Crystal record: MgLaZn2Ge2 (P-3m1)

This crystal was built from MgLaPd2Ge2 (P-3m1) by replacing Pd by Zn.

Method
The geometry is from r2SCAN (our DFT code, 500 eV cutoff) under symmetry constraints. Values from PBEsol (our DFT code) follow a separate relaxation.

Computing times, on virtual CPUs of a shared AMD EPYC server
Method | k-points | One run
r2SCAN (our DFT code) | 11×11×6 | 48 s on 1 CPU
PBEsol (our DFT code) | 11×11×6 | 41 s on 1 CPU
TM (VASP) | 11×11×6 | not given
SCAN (VASP) | 11×11×6 | not given
HSE06 (our DFT code) | 9×9×5 | 51 s on 6 CPUs
One run is the wall time to compute the 6-atom cell from scratch, at fixed geometry with those k-points, plus any analysis of its bands, orbitals and charges, which differs between methods.

The plasma energy is the unscreened one, from the bands' slopes on the Fermi surface, which was sampled on a fine grid of its own, and not on the k-mesh. It is not the plasmon's energy, which is shifted by transitions between bands. Among metals that have been measured, Drude fits to optical data mostly come within 10% of such values for simple and noble metals. They are up to about 40% lower for transition metals and their compounds, and lower still for strongly correlated ones. The mean over directions is a root mean square, and can be far from the value in any one direction: here the values in the basal plane and along c differ by a factor of up to 1.7. The resistivity is only the part that phonons cause in a perfect, ordered crystal, by the Boltzmann equation with harmonic phonons and no thermal expansion. In tests, half of 74 compounds measured 1.1 to 2 times r2SCAN's value, or 1.2 to 2.1 times PBEsol's, in part from their defects. A quarter measured more, carbides often several times as much, and a few about a third less than was computed. The mean over directions is the inverse of the mean conductivity, and is near a polycrystal's value.

Structure
The crystal is trigonal (P-3m1). Its primitive cell in POSCAR format:
MgLaZn2Ge2
1.0
4.4089 0 0
-2.2044 3.8182 0
0 0 7.0823
Mg Ge Zn La
1 2 2 1
Direct
0 0 0.5
0.3333 0.6667 0.7238
0.6667 0.3333 0.2762
0.3333 0.6667 0.3215
0.6667 0.3333 0.6785
0 0 0

Properties
Property | r2SCAN | PBEsol
Formation energy (eV/atom) | −0.470 | −0.457
Volume per atom (Å³) | 19.87 | 19.35
Resistivity from phonons at 300 K (mean over directions), in μΩ cm | 25.2 | 26.5
Drude plasma energy (mean over directions), in eV | 5.24 | 5.06

It has no band gap in r2SCAN. It has none in HSE06 either. BLYP in the program VASP disagrees on the volume per atom, giving 21.60 Å³.

Stability
At 0 K, r2SCAN finds no imaginary vibration in a supercell of 192 atoms, though the machine-learned potential SevenNet-l3i5 finds it unstable, with imaginary vibration at the zone centre (down to 75i cm⁻¹).